Tetragonal ScZrSi2Sb2 from first principles

ScZrSi2Sb2 was derived from HfZrGe2As2 (P4mm) by replacing Hf by Sc, then replacing Ge by Si, then replacing As by Sb.

The DFT code relaxed the cell in r2SCAN, with the DFT code's soft PAW datasets, plane waves to 500 eV, Gaussian smearing of 0.1 eV. A copy was also relaxed with the hybrid HSE06, PBEsol and the machine-learned potential PET-MAD-S 1.6.

Computing times, on virtual CPUs of a shared AMD EPYC server
Method | k-points | One run
r2SCAN | 10×10×4 | 58 s on 1 CPU
PBEsol | 10×10×4 | 36 s on 1 CPU
r2SCAN+SOC | 10×10×4 | 2.5 min on 1 CPU
HSE06 | 8×8×3 | 91 s on 2 CPUs
PET-MAD-S 1.6 | n/a | under 1 s on 1 CPU
One run is the wall time to compute the 6-atom cell from scratch, at fixed geometry with those k-points, plus any analysis of its bands, orbitals and charges, which differs between methods.

HSE06 tends to make a metal's bands too wide and its moments too large, so a GGA is often nearer to measurement. The density of states is a broadened average over interpolated bands, and can be 20% or more from the value at the Fermi level itself.

Tetragonal, P4mm (No. 99), with a = 3.730 Å, c = 8.852 Å
Si 2c (0, 1/2, 0.727)
Sb 1a (0, 0, 0.343), 1b (1/2, 1/2, 0.131)
Zr 1b (1/2, 1/2, 0.487)
Sc 1a (0, 0, 0.968)

Property | r2SCAN | HSE06 | PBEsol | PET-MAD-S 1.6
Formation energy (eV/atom) | −0.564 | −0.592 | −0.616 | −0.568
Volume per atom (Å³) | 20.53 | 20.29 | 19.92 | 20.63
Bulk modulus (GPa) | n/a | 99 | 100 | 90
Density of states at E_F (states/eV per atom) | 0.41 | 0.36 | 0.45 | n/a
Shear modulus (GPa) | n/a | 78 | 77 | 67
Debye temperature from elasticity (K) | n/a | 437 | 432 | 405
Highest phonon at Γ (cm⁻¹) | 308 | 317 | 310 | 294

It has no band gap in r2SCAN, and the states at the Fermi level are mainly Sc d, Sb p and Zr d. It has none in HSE06 either.

At 0 K, r2SCAN finds no imaginary vibration at the zone centre.